Crystal record: KAuMnS2 (I-4m2)

This crystal was modelled from KCuMnS2 (I-4m2; itself made from KLiMnS2 by substitution) by replacing Cu by Au.

How was it computed?
VASP relaxed the cell in PBEsol, with PBE PAW potentials (S, K_sv, Mn_pv, Au), a 520 eV cutoff, Gaussian smearing of 0.02 eV. That geometry also served for SCAN (VASP). A copy was also relaxed with the machine-learned potential PET-OMat-S.

Computing times, on virtual CPUs of a shared server
Method | k-points | One run
PBEsol (VASP) | 7×7×7 | 4.4 min on 1 CPU
SCAN (VASP) | 7×7×7 | 9.2 min on 4 CPUs
PET-OMat-S | n/a | under 1 s on 1 CPU
One run is the wall time to compute the 5-atom cell from scratch, at fixed geometry with those k-points, plus any analysis of its bands, orbitals and charges, which differs between methods.

A machine-learned potential finds that this structure, once disturbed, distorts and gains at least 64 meV per atom. The formation energy's elemental references include antiferromagnetic fcc Mn and the S8 molecule. Bulk KAuMnS2 was computed with parallel spins. At its relaxed geometry under PBEsol, one antiparallel start ends about 165 meV per magnetic atom lower, so the moment, gap and stability given are not the ground state's.

Where are the atoms?
data_KAuMnS2
_symmetry_space_group_name_H-M 'I-4m2'
_symmetry_Int_Tables_number 119
_cell_length_a 4.027
_cell_length_b 4.027
_cell_length_c 13.309
_cell_angle_alpha 90
_cell_angle_beta 90
_cell_angle_gamma 90
loop_
_atom_site_label
_atom_site_fract_x
_atom_site_fract_y
_atom_site_fract_z
S1 0 0 0.3636
K1 0 0 0
Mn1 0 0.5 0.25
Au1 0.5 0 0.25

What is known of its stability?
At 0 K, PBEsol finds almost no stiffness against one strain.

What does the calculation predict?
Band gap (eV): PBEsol gives 0.15, SCAN gives 0.61
Formation energy (eV/atom): PBEsol gives −0.533, PET-OMat-S gives −0.571
Spin moment per atom (μB): PBEsol gives 1.00, SCAN gives 1.00
Volume per atom (Å³): PBEsol gives 21.58, PET-OMat-S gives 23.24

The PBEsol gap is so narrow that the bands may be crossed or inverted.